MgSnSiO5 (Cc)

This crystal was modelled from MgTiSiO5 (Cc) by replacing Ti by Sn.

How was it computed?
Our DFT code relaxed the cell in r2SCAN, with our DFT code's soft PAW datasets, plane waves to 500 eV, Gaussian smearing of 0.02 eV. That geometry also served for the hybrid HSE06 (VASP). A copy was also relaxed with PBEsol (our DFT code).

Computing times, on virtual CPUs of a shared AMD EPYC server
Method | k-points | One run
r2SCAN (our DFT code) | 5×5×4 | 1.7 min on 1 CPU
PBEsol (our DFT code) | 5×5×4 | 73 s on 1 CPU
TASK (VASP) | 5×5×4 | not given
B3LYP (VASP) | 3×3×2 | not given
HSE06 (VASP) | 3×3×2 | not given
HSE06+BSE (VASP) | 4×4×3 | not given
One run is the wall time to compute the 16-atom cell from scratch, at fixed geometry with those k-points, plus any analysis of its bands, orbitals and charges, which differs between methods. The time of a method with +BSE in its name includes its semilocal bands and screening, but not the run whose gap it borrows.

Where are the atoms?
The crystal is monoclinic (Cc). Its primitive cell in extended XYZ format, in Å:
16
Lattice="3.4787 -4.152 0.0371 3.4787 4.152 0.0371 -3.0799 0 6.5347" pbc="T T T"
O 2.306 -2.097 1.446
O 0.766 2.097 4.714
O -0.073 -0.839 5.786
O 1.467 0.839 2.519
O 0.362 -1.761 3.228
O -1.178 1.761 6.495
O 4.076 0.042 1.848
O 2.536 -0.042 5.115
O 0.282 -0.443 0.316
O -1.258 0.443 3.583
Mg 0.178 -2.727 6.263
Mg 1.718 2.727 2.996
Si 1.358 -2.853 2.532
Si -0.182 2.853 5.8
Sn 0.689 0.09 4.203
Sn 2.229 -0.09 0.936

What does the calculation predict?
Method | Band gap (eV) | Formation energy (eV/atom) | Volume per atom (Å³) | Mean static permittivity
r2SCAN | 3.95 | −2.561 | 11.86 | 8.1
HSE06 | 5.09 | n/a | n/a | n/a
PBEsol | 3.13 | −2.399 | 11.92 | 8.6

In r2SCAN the gap is nearly direct; the valence edge is mainly O p. The force field rigid-ion Morse has no result, as it relaxes the crystal to another structure. Excitons were added by the Bethe-Salpeter equation (HSE06+BSE, in VASP), on PBEsol bands moved rigidly to the gap of HSE06. The equation's k-mesh and limited bands can put its refractive index 5% off, or 10% near the absorption edge. HSE06's gap is often 1 to 3 eV too narrow in a wide-gap crystal, and about 1 eV in a thin film, which puts the excitons too low by as much, and an index up to 15% too high. In HSE06+BSE, the mean refractive index at 589 nm is 1.86.

What is known of its stability?
At 0 K, r2SCAN finds no imaginary vibration at the zone centre.